TiCr2CN2 (P3m1)

TiCr2CN2 was modelled from TiW2CN2 (P3m1; itself made from WN by substitution) by replacing W by Cr.

The geometry is from r2SCAN (our DFT code, 500 eV cutoff) under symmetry constraints. Values from the hybrid HSE06 (our DFT code) and PBEsol (our DFT code) follow a separate relaxation.

Computing times, on virtual CPUs of a shared AMD EPYC server
Method | k-points | One run
r2SCAN (our DFT code) | 14×14×4 | 93 s on 1 CPU
PBEsol (our DFT code) | 14×14×4 | 81 s on 1 CPU
r2SCAN+rVV10 (our DFT code) | 14×14×4 | 60 s on 1 CPU
HSE06 (our DFT code) | 11×11×3 | 54 s on 4 CPUs
RPA@PBEsol (VASP) | n/a | not given
PBEsol+DMFT (w2dynamics) | 22×22×6 | not given
One run is the wall time to compute the 6-atom cell from scratch, at fixed geometry with those k-points, plus any analysis of its bands, orbitals and charges, which differs between methods. The RPA's time for a cell covers about twenty starts of its program, on the primitive cell and several k-meshes, which count as one run. DMFT's k-points and times are for primitive cells, which can have fewer atoms, and one run covers its bands and all the iterations of its loop.

r2SCAN tends to overstate a metal's moments. The formation energy's elemental references include diamond-cubic C. HSE06 tends to make a metal's bands too wide and its moments too large, so a GGA is often nearer to measurement. The density of states is a broadened average over interpolated bands, and can be 20% or more from the value at the Fermi level itself. The spins were started parallel, and another order may lie lower.

data_TiCr2CN2
_symmetry_space_group_name_H-M 'P3m1'
_symmetry_Int_Tables_number 156
_cell_length_a 2.742
_cell_length_b 2.742
_cell_length_c 7.95
_cell_angle_alpha 90
_cell_angle_beta 90
_cell_angle_gamma 120
loop_
_atom_site_label
_atom_site_fract_x
_atom_site_fract_y
_atom_site_fract_z
C1 0 0 0.6484
N1 0 0 0.0183
N2 0 0 0.3322
Ti1 0.3333 0.6667 0.8349
Cr1 0.3333 0.6667 0.1717
Cr2 0.3333 0.6667 0.4946

Formation energy (eV/atom): r2SCAN gives −0.574, PBEsol gives −0.703
Spin moment per atom (μB): r2SCAN gives 0.11, HSE06 gives 0.33, PBEsol gives 0.04
Volume per atom (Å³): r2SCAN gives 8.63, PBEsol gives 8.46
Bulk modulus (GPa): PBEsol gives 333
Density of states at E_F (states/eV per atom): r2SCAN gives 0.41, HSE06 gives 0.07, PBEsol gives 0.54
Shear modulus (GPa): PBEsol gives 210

It has no band gap in r2SCAN, and the states at the Fermi level are mainly Cr d and Ti d. It has none in HSE06 either. Dynamical mean-field theory (PBEsol+DMFT in w2dynamics; U = 5.7 eV and J = 0.7 eV on Cr d; U = 4.6 eV and J = 0.57 eV on Ti d; a static U of 6 eV on N p) describes the paramagnet at 600 K. Such results depend on U and J, and some true Mott insulators stay metals. The paramagnet is a Fermi liquid. It has a mass enhancement of 1.3 and no large unscreened d moment.

At 0 K, r2SCAN finds no imaginary vibration at the zone centre. The RPA's numerical error is about 5 meV per atom in a crystal with a clear gap and 15 in one without (40 in a magnetic metal), or at times three times that, so it doesn't resolve smaller differences. Its formation energies count from magnetic elements whose own energies can be 0.1 to 0.2 eV per atom off. In RPA@PBEsol (VASP), at the r2SCAN geometry and so with some strain energy, this crystal's formation energy from the elements is −0.519 eV/atom.